Relaxed structures: MnCoGe

Films of MnCoGe with (001) faces were cut to different thicknesses. Each has the bulk's composition, and bare surfaces. The in-plane lattice was held at the bulk's, and all atoms relaxed.

The (001) surface of MnCoGe (Pnma), 3.5 Å film, spin-polarized, relaxed in PBEsol:
6
Lattice="5.699 0 0 0 3.7217 0 0 0 15.6606" pbc="T T F"
Ge 1.473 2.791 6.582
Co 4.702 2.791 6.807
Mn 3.054 0.93 7.695
Mn 0.205 0.93 7.965
Co 1.853 2.791 8.854
Ge 4.323 2.791 9.079

The (001) surface of MnCoGe (Pnma), 3.5 Å film, spin-polarized, relaxed in r2SCAN (doubtful):
6
Lattice="5.9063 0 0 0 3.8236 0 0 0 15.6606" pbc="T T F"
Ge 1.521 2.868 6.636
Co 4.883 2.868 6.71
Mn 3.162 0.956 7.645
Mn 0.209 0.956 8.016
Co 1.929 2.868 8.95
Ge 4.474 2.868 9.025

The (001) surface of MnCoGe (Pnma), 7.0 Å film, spin-polarized, relaxed in PBEsol:
12
Lattice="5.699 0 0 0 3.7217 0 0 0 19.1533" pbc="T T F"
Ge 1.561 2.791 6.738
Co 4.812 2.791 6.69
Mn 3.129 0.93 7.545
Mn 0.258 0.93 7.922
Ge 4.377 2.791 8.928
Co 1.992 2.791 9.089
Co 3.707 0.93 10.064
Ge 1.322 0.93 10.225
Mn 5.441 2.791 11.232
Mn 2.57 2.791 11.609
Ge 4.138 0.93 12.415
Co 0.887 0.93 12.463

The (001) surface of MnCoGe (Pnma), 7.0 Å film, spin-polarized, relaxed in r2SCAN (doubtful):
12
Lattice="5.9063 0 0 0 3.8236 0 0 0 19.1533" pbc="T T F"
Co 4.91 2.868 6.608
Ge 1.495 2.868 6.736
Mn 3.132 0.956 7.559
Mn 0.095 0.956 8.009
Ge 4.403 2.868 8.929
Co 2.038 2.868 9.062
Co 3.868 0.956 10.091
Ge 1.504 0.956 10.225
Mn 5.812 2.868 11.144
Mn 2.775 2.868 11.594
Ge 4.411 0.956 12.417
Co 0.997 0.956 12.545

The (001) surface of MnCoGe (Pnma), 10.5 Å film, spin-polarized, relaxed in PBEsol:
18
Lattice="5.699 0 0 0 3.7217 0 0 0 22.6461" pbc="T T F"
Co 4.776 2.791 6.668
Ge 1.492 2.791 6.761
Mn 3.077 0.93 7.525
Mn 0.212 0.93 7.993
Ge 4.29 2.791 8.871
Co 1.945 2.791 9.11
Co 3.696 0.93 10.072
Ge 1.352 0.93 10.298
Mn 5.487 2.791 11.049
Mn 2.638 2.791 11.597
Ge 4.201 0.93 12.348
Co 0.846 0.93 12.575
Co 4.794 2.791 13.536
Ge 1.441 2.791 13.775
Mn 3.062 0.93 14.653
Mn 0.227 0.93 15.122
Ge 4.341 2.791 15.885
Co 1.926 2.791 15.978

The (001) surface of MnCoGe (Pnma), 10.5 Å film, spin-polarized, relaxed in r2SCAN:
18
Lattice="5.9063 0 0 0 3.8236 0 0 0 22.6461" pbc="T T F"
Co 4.943 2.868 6.631
Ge 1.497 2.868 6.781
Mn 3.129 0.956 7.551
Mn 0.109 0.956 8.1
Ge 4.367 2.868 8.909
Co 2.016 2.868 9.134
Co 3.864 0.956 10.067
Ge 1.538 0.956 10.338
Mn 5.822 2.868 11.038
Mn 2.869 2.868 11.608
Ge 4.492 0.956 12.309
Co 0.911 0.956 12.579
Co 4.969 2.868 13.512
Ge 1.414 2.868 13.737
Mn 3.062 0.956 14.546
Mn 0.176 0.956 15.095
Ge 4.45 2.868 15.865
Co 1.989 2.868 16.015

The (001) surface of MnCoGe (Pnma), 14.0 Å film, spin-polarized, relaxed in PBEsol:
24
Lattice="5.699 0 0 0 3.7217 0 0 0 26.1388" pbc="T T F"
Co 4.844 2.791 6.658
Ge 1.562 2.791 6.767
Mn 3.147 0.93 7.508
Mn 0.282 0.93 7.995
Ge 4.35 2.791 8.86
Co 2.002 2.791 9.121
Co 3.758 0.93 10.042
Ge 1.431 0.93 10.318
Mn 5.554 2.791 11.038
Mn 2.673 2.791 11.668
Ge 4.275 0.93 12.288
Co 0.897 0.93 12.589
Co 4.802 2.791 13.55
Ge 1.424 2.791 13.851
Mn 3.026 0.93 14.471
Mn 0.145 0.93 15.101
Ge 4.268 2.791 15.821
Co 1.941 2.791 16.097
Co 3.697 0.93 17.017
Ge 1.349 0.93 17.279
Mn 5.417 2.791 18.144
Mn 2.552 2.791 18.631
Ge 4.137 0.93 19.372
Co 0.855 0.93 19.481

The (001) surface of MnCoGe (Pnma), 14.0 Å film, spin-polarized, relaxed in r2SCAN:
24
Lattice="5.9063 0 0 0 3.8236 0 0 0 26.1388" pbc="T T F"
Co 4.967 2.868 6.649
Ge 1.52 2.868 6.816
Mn 3.154 0.956 7.567
Mn 0.132 0.956 8.129
Ge 4.38 2.868 8.924
Co 2.032 2.868 9.172
Co 3.885 0.956 10.077
Ge 1.569 0.956 10.373
Mn 5.853 2.868 11.039
Mn 2.86 2.868 11.687
Ge 4.527 0.956 12.294
Co 0.944 0.956 12.633
Co 4.962 2.868 13.506
Ge 1.379 2.868 13.844
Mn 3.046 0.956 14.451
Mn 0.054 0.956 15.1
Ge 4.337 2.868 15.766
Co 2.022 2.868 16.062
Co 3.875 0.956 16.966
Ge 1.527 0.956 17.215
Mn 5.775 2.868 18.01
Mn 2.752 2.868 18.572
Ge 4.386 0.956 19.322
Co 0.94 0.956 19.489
